Relaxed structures: NaLi2LaP2

In NaLi2LaP2, every Na atom was replaced by K or Ag. Each began in the structure of NaLi2LaP2, and the atoms and the lattice relaxed within its symmetry.

NaLi2LaP2 (P-3m1), relaxed in LDA (VASP):
{"group": "P-3m1", "cell": {"a": 4.249, "c": 6.927}, "sites": [["La", "1b", 0, 0, 0.5], ["Li", "2d", "1/3", "2/3", 0.1542], ["Na", "1a", 0, 0, 0], ["P", "2d", "1/3", "2/3", 0.7513]]}

NaLi2LaP2 (P-3m1), relaxed in SCAN (GPAW):
{"group": "P-3m1", "cell": {"a": 4.323, "c": 7.102}, "sites": [["La", "1b", 0, 0, 0.5], ["Li", "2d", "1/3", "2/3", 0.155], ["Na", "1a", 0, 0, 0], ["P", "2d", "1/3", "2/3", 0.7518]]}

KLi2LaP2 (P-3m1), relaxed in PBEsol (our DFT code):
{"group": "P-3m1", "cell": {"a": 4.316, "c": 8.363}, "sites": [["K", "1a", 0, 0, 0], ["La", "1b", 0, 0, 0.5], ["Li", "2d", "1/3", "2/3", 0.2541], ["P", "2d", "1/3", "2/3", 0.7049]]}

KLi2LaP2 (P-3m1), relaxed in r2SCAN (our DFT code):
{"group": "P-3m1", "cell": {"a": 4.347, "c": 8.505}, "sites": [["K", "1a", 0, 0, 0], ["La", "1b", 0, 0, 0.5], ["Li", "2d", "1/3", "2/3", 0.2521], ["P", "2d", "1/3", "2/3", 0.7076]]}

KLi2LaP2 (P-3m1), relaxed in LDA (VASP):
{"group": "P-3m1", "cell": {"a": 4.275, "c": 8.207}, "sites": [["K", "1a", 0, 0, 0], ["La", "1b", 0, 0, 0.5], ["Li", "2d", "1/3", "2/3", 0.2492], ["P", "2d", "1/3", "2/3", 0.7083]]}

KLi2LaP2 (P-3m1), relaxed in SCAN (GPAW):
{"group": "P-3m1", "cell": {"a": 4.343, "c": 8.466}, "sites": [["K", "1a", 0, 0, 0], ["La", "1b", 0, 0, 0.5], ["Li", "2d", "1/3", "2/3", 0.2508], ["P", "2d", "1/3", "2/3", 0.7085]]}

AgLi2LaP2 (P-3m1), relaxed in PBEsol (our DFT code):
{"group": "P-3m1", "cell": {"a": 4.221, "c": 6.77}, "sites": [["Ag", "1a", 0, 0, 0], ["La", "1b", 0, 0, 0.5], ["Li", "2d", "1/3", "2/3", 0.1428], ["P", "2d", "1/3", "2/3", 0.7575]]}

AgLi2LaP2 (P-3m1), relaxed in r2SCAN (our DFT code):
{"group": "P-3m1", "cell": {"a": 4.281, "c": 6.893}, "sites": [["Ag", "1a", 0, 0, 0], ["La", "1b", 0, 0, 0.5], ["Li", "2d", "1/3", "2/3", 0.1393], ["P", "2d", "1/3", "2/3", 0.7566]]}

AgLi2LaP2 (P-3m1), relaxed in LDA (VASP):
{"group": "P-3m1", "cell": {"a": 4.176, "c": 6.712}, "sites": [["Ag", "1a", 0, 0, 0], ["La", "1b", 0, 0, 0.5], ["Li", "2d", "1/3", "2/3", 0.1421], ["P", "2d", "1/3", "2/3", 0.7593]]}

AgLi2LaP2 (P-3m1), relaxed in SCAN (GPAW):
{"group": "P-3m1", "cell": {"a": 4.281, "c": 6.88}, "sites": [["Ag", "1a", 0, 0, 0], ["La", "1b", 0, 0, 0.5], ["Li", "2d", "1/3", "2/3", 0.139], ["P", "2d", "1/3", "2/3", 0.756]]}

AgLi2LaP2 (P-3m1), held on the lattice of NaLi2LaP2, relaxed in HSE06 (our DFT code):
{"group": "P-3m1", "cell": {"a": 4.309, "c": 7.09}, "sites": [["Ag", "1a", 0, 0, 0], ["La", "1b", 0, 0, 0.5], ["Li", "2d", "1/3", "2/3", 0.1413], ["P", "2d", "1/3", "2/3", 0.7544]]}

AgLi2LaP2 (P-3m1), held on the lattice of NaLi2LaP2, relaxed in PBEsol (our DFT code):
{"group": "P-3m1", "cell": {"a": 4.29, "c": 7.02}, "sites": [["Ag", "1a", 0, 0, 0], ["La", "1b", 0, 0, 0.5], ["Li", "2d", "1/3", "2/3", 0.1409], ["P", "2d", "1/3", "2/3", 0.7551]]}

AgLi2LaP2 (P-3m1), held on the lattice of NaLi2LaP2, relaxed in r2SCAN (our DFT code):
{"group": "P-3m1", "cell": {"a": 4.325, "c": 7.103}, "sites": [["Ag", "1a", 0, 0, 0], ["La", "1b", 0, 0, 0.5], ["Li", "2d", "1/3", "2/3", 0.1391], ["P", "2d", "1/3", "2/3", 0.755]]}

AgLi2LaP2 (P-3m1), held on the lattice of NaLi2LaP2, relaxed in LDA (VASP):
{"group": "P-3m1", "cell": {"a": 4.249, "c": 6.927}, "sites": [["Ag", "1a", 0, 0, 0], ["La", "1b", 0, 0, 0.5], ["Li", "2d", "1/3", "2/3", 0.1395], ["P", "2d", "1/3", "2/3", 0.7571]]}

AgLi2LaP2 (P-3m1), held on the lattice of NaLi2LaP2, relaxed in SCAN (GPAW):
{"group": "P-3m1", "cell": {"a": 4.323, "c": 7.102}, "sites": [["Ag", "1a", 0, 0, 0], ["La", "1b", 0, 0, 0.5], ["Li", "2d", "1/3", "2/3", 0.1387], ["P", "2d", "1/3", "2/3", 0.7543]]}
